Crystal record: La8O8STe3 (P4/mmm)

This crystal was modelled from Lu8O8STe3 (P4/mmm; itself made from La8O8SeTe3 by substitution) by replacing Lu by La.

VASP relaxed the cell in PBEsol, with PBE PAW potentials (O, S, Te, La), a 520 eV cutoff, Gaussian smearing of 0.02 eV. A copy was also relaxed with the machine-learned potential MACE-MPA-0.

Computing times, on virtual CPUs of a shared server
Method | k-points | One run
PBEsol (VASP) | 5×5×1 | 5.3 min on 16 CPUs
MACE-MPA-0 | n/a | under 1 s on 1 CPU
One run is the wall time to compute the 20-atom cell from scratch, at fixed geometry with those k-points, plus any analysis of its bands, orbitals and charges, which differs between methods.

A machine-learned potential finds that this structure, once disturbed, distorts and gains at least 11 meV per atom. Spin-orbit coupling is left out of the properties listed below, though the crystal holds Te. The formation energy's elemental references include the S8 molecule.

data_La8O8STe3
_symmetry_space_group_name_H-M 'P4/mmm'
_symmetry_Int_Tables_number 123
_cell_length_a 4.042
_cell_length_b 4.042
_cell_length_c 25.666
_cell_angle_alpha 90
_cell_angle_beta 90
_cell_angle_gamma 90
loop_
_atom_site_label
_atom_site_fract_x
_atom_site_fract_y
_atom_site_fract_z
O1 0 0.5 0.1187
O2 0 0.5 0.3729
S1 0 0 0
Te1 0.5 0.5 0.2457
Te2 0 0 0.5
La1 0.5 0.5 0.0716
La2 0 0 0.3257
La3 0.5 0.5 0.42
La4 0 0 0.1657

Property | PBEsol | MACE-MPA-0
Band gap (eV) | 1.94 | n/a
Formation energy (eV/atom) | −3.096 | −3.161
Volume per atom (Å³) | 20.97 | 21.56

In PBEsol the gap is nearly direct; the valence edge is mainly Te p; the conduction edge is mainly La d and La f.

At 0 K, MACE-MPA-0 finds a vibration that is very soft or unstable.